Orthorhombic SnPb6Si from first principles

This crystal was derived from SnGe6Si (Amm2; itself made from Ge by substitution) by replacing Ge by Pb.

We optimised the atoms and lattice with plane-wave PBEsol in VASP, keeping the symmetry. For comparison we relaxed it with the machine-learned potential PET-OMAD-S and r2SCAN (VASP).

Computing times, on virtual CPUs of a shared Intel Xeon server
Method | k-points | One run
PBEsol (VASP) | 8×5×5 | 5 min on 1 CPU
r2SCAN (VASP) | 8×5×5 | 3.2 min on 4 CPUs
TASK (VASP) | 8×5×5 | 25 min on 2 CPUs
HSE06 (VASP) | 5×3×3 | 8.5 min on 16 CPUs
PET-OMAD-S | n/a | under 1 s on 1 CPU
One run is the wall time to compute the 8-atom cell from scratch, at fixed geometry with those k-points, plus any analysis of its bands, orbitals and charges, which differs between methods.

An atom moved by 2.0 Å as the cell relaxed, so its bonds may not be those that it was built with. The cell's proportions changed by 59% as it relaxed. The density of states is a broadened average over interpolated bands, and can be 20% or more from the value at the Fermi level itself.

The crystal is orthorhombic, Amm2 (No. 38), with a = 3.529 Å, b = 11.186 Å, c = 11.296 Å. Its sites are Si 2b (1/2, 0, 0.1553); Pb 4d (0, 0.2261, 0.2014), 4e (1/2, 0.2529, 0.4538), 2b (1/2, 0, 0.6798), 2a (0, 0, 0.4028); Sn 2a (0, 0, 0.9516).

Property | Method and value
Formation energy (eV/atom) | PBEsol gives 0.127, PET-OMAD-S gives 0.129, r2SCAN gives 0.187
Volume per atom (Å³) | PBEsol gives 27.87, PET-OMAD-S gives 28.03, r2SCAN gives 29.85
Bulk modulus (GPa) | PET-OMAD-S gives 37
Density of states at E_F (states/eV per atom) | PBEsol gives 0.50, r2SCAN gives 0.47
Highest phonon at Γ (cm⁻¹) | PBEsol gives 148, PET-OMAD-S gives 141, r2SCAN gives 196

It has no band gap in PBEsol, and the states at the Fermi level are mainly Pb p.

At 0 K, PBEsol finds almost no stiffness against one strain. In PBEsol it is unstable against its elements.